Trigonal WRuN2 from first principles

WRuN2 was built from WMoN2 (P-3m1; itself made from MoN by substitution) by replacing Mo by Ru.

We optimised the atoms and lattice with plane-wave PBE in VASP, keeping the symmetry. We then ran SCAN (VASP) on the result. For comparison we relaxed it with the machine-learned potential PET-OMat-S.

Computing times, on virtual CPUs of a shared server
Method | k-points | One run
PBE (VASP) | 16×16×7 | 2.6 min on 1 CPU
SCAN (VASP) | 16×16×7 | 12 min on 1 CPU
PET-OMat-S | n/a | under 1 s on 1 CPU
One run is the wall time to compute the 4-atom cell from scratch, at fixed geometry with those k-points, plus any analysis of its bands, orbitals and charges, which differs between methods.

A machine-learned potential finds that this structure, once disturbed, distorts and gains at least 20 meV per atom. The density of states is a broadened average over interpolated bands, and can be 20% or more from the value at the Fermi level itself. The Fermi velocity is from interpolated bands, which at times puts it 10 to 20% too low.

Property | PBE | PET-OMat-S | SCAN
Formation energy (eV/atom) | 0.219 | 0.139 | n/a
Volume per atom (Å³) | 10.13 | 10.03 | n/a
Bulk modulus (GPa) | n/a | 299 | n/a
Density of states at E_F (states/eV per atom) | 0.86 | n/a | 0.75
Mean Fermi velocity (10⁵ m/s) | 3.8 | n/a | 4.0

It has no band gap in PBE, and the states at the Fermi level are mainly Ru d.

At 0 K, PET-OMat-S finds it unstable, with imaginary vibration at the zone centre (down to 106i cm⁻¹). In PBE it is unstable against its elements.

data_WRuN2
_symmetry_space_group_name_H-M 'P-3m1'
_symmetry_Int_Tables_number 164
_cell_length_a 2.899
_cell_length_b 2.899
_cell_length_c 5.565
_cell_angle_alpha 90
_cell_angle_beta 90
_cell_angle_gamma 120
loop_
_atom_site_label
_atom_site_fract_x
_atom_site_fract_y
_atom_site_fract_z
N1 0.6667 0.3333 0.2555
Ru1 0 0 0
W1 0 0 0.5